Relaxed structures: LaRh2B2C

Films of LaRh2B2C with (100) faces were cut to different thicknesses. Each has the bulk's composition, and bare surfaces. Indices refer to the conventional cell of the ordered crystal (I4/mmm). The in-plane lattice was held at the bulk's, and all atoms relaxed.

The (100) surface of LaRh2B2C (I4/mmm), 3.9 Å film, relaxed in PBEsol (Quantum ESPRESSO):
12
Lattice="10.2708 0 0 0 3.8521 0 0 0 14.9254" pbc="T T F"
Rh 2.396 0 6.536
Rh 7.874 0 6.536
C 0 1.926 6.624
La 5.135 1.926 6.639
B 1.47 1.926 6.742
B 8.801 1.926 6.742
B 3.665 0 8.183
B 6.606 0 8.183
La 0 0 8.287
C 5.135 0 8.301
Rh 2.739 1.926 8.389
Rh 7.532 1.926 8.389

The (100) surface of LaRh2B2C (I4/mmm), 5.8 Å film, relaxed in PBEsol (Quantum ESPRESSO):
18
Lattice="10.2708 0 0 0 3.8521 0 0 0 16.8508" pbc="T T F"
C 0 1.926 6.444
Rh 2.467 0 6.564
Rh 7.804 0 6.564
B 1.456 1.926 6.602
La 5.135 1.926 6.644
B 8.814 1.926 6.602
La 0 0 8.425
B 3.603 0 8.425
C 5.135 0 8.425
B 6.668 0 8.425
Rh 2.577 1.926 8.425
Rh 7.693 1.926 8.425
B 1.456 1.926 10.249
La 5.135 1.926 10.207
B 8.814 1.926 10.249
Rh 2.467 0 10.287
Rh 7.804 0 10.287
C 0 1.926 10.407

The (100) surface of LaRh2B2C (I4/mmm), 7.7 Å film, relaxed in PBEsol (Quantum ESPRESSO):
24
Lattice="10.2708 0 0 0 3.8521 0 0 0 18.7762" pbc="T T F"
C 0 1.926 6.456
Rh 2.432 0 6.561
Rh 7.839 0 6.561
B 1.453 1.926 6.631
B 8.818 1.926 6.631
La 5.135 1.926 6.675
La 0 0 8.392
B 3.615 0 8.359
C 5.135 0 8.356
B 6.656 0 8.359
Rh 2.555 1.926 8.444
Rh 7.716 1.926 8.444
Rh 2.581 0 10.332
Rh 7.69 0 10.332
C 0 1.926 10.42
B 1.521 1.926 10.418
La 5.135 1.926 10.384
B 8.75 1.926 10.418
La 0 0 12.101
B 3.683 0 12.146
B 6.588 0 12.146
Rh 2.703 1.926 12.215
Rh 7.567 1.926 12.215
C 5.135 0 12.32
